Relaxed structures: HfSe2

The amount of Te in HfSe2 was varied, by putting it in place of one Hf atom in cells of 27 and 12 atoms. In each cell the atoms and the lattice relaxed.

Te substituting for Hf in HfSe2 (P-3m1), 11.1% Te, relaxed in r2SCAN+rVV10:
{"group": "R-3m", "cell": {"a": 11.344, "c": 18.585}, "sites": [["Hf", "6c", 0, 0, 0.3349], ["Hf", "18f", 0, 0.3363, 0], ["Se", "18h", 0.1024, 0.5512, 0.5822], ["Se", "18h", 0.1102, 0.2205, 0.2499], ["Se", "18h", 0.1109, 0.5554, 0.2496], ["Te", "3a", 0, 0, 0]]}

Te substituting for Hf in HfSe2 (P-3m1), 11.1% Te, relaxed in rVV10:
{"group": "R-3m", "cell": {"a": 11.489, "c": 18.538}, "sites": [["Hf", "6c", 0, 0, 0.3355], ["Hf", "18f", 0, 0.3367, 0], ["Se", "18h", 0.1004, 0.5502, 0.5801], ["Se", "18h", 0.1101, 0.2201, 0.2484], ["Se", "18h", 0.1106, 0.5553, 0.2478], ["Te", "3a", 0, 0, 0]]}

Te substituting for Hf in HfSe2 (P-3m1), 25% Te, relaxed in r2SCAN+rVV10:
{"group": "C2/m", "cell": {"a": 12.372, "b": 7.642, "c": 9.053, "beta": 133.06}, "sites": [["Hf", "2b", 0, 0.5, 0], ["Hf", "4f", 0.25, 0.25, 0.5], ["Se", "4i", 0.043, 0.5, 0.334], ["Se", "4i", 0.0448, 0, 0.3434], ["Se", "8j", 0.2121, 0.2574, 0.1716], ["Te", "2a", 0, 0, 0]]}

Te substituting for Hf in HfSe2 (P-3m1), 25% Te, relaxed in rVV10:
{"group": "C2/m", "cell": {"a": 12.313, "b": 7.754, "c": 9.103, "beta": 132.52}, "sites": [["Hf", "2b", 0, 0.5, 0], ["Hf", "4f", 0.25, 0.25, 0.5], ["Se", "4i", 0.0405, 0.5, 0.3342], ["Se", "4i", 0.0426, 0, 0.3457], ["Se", "8j", 0.2158, 0.2591, 0.1728], ["Te", "2a", 0, 0, 0]]}
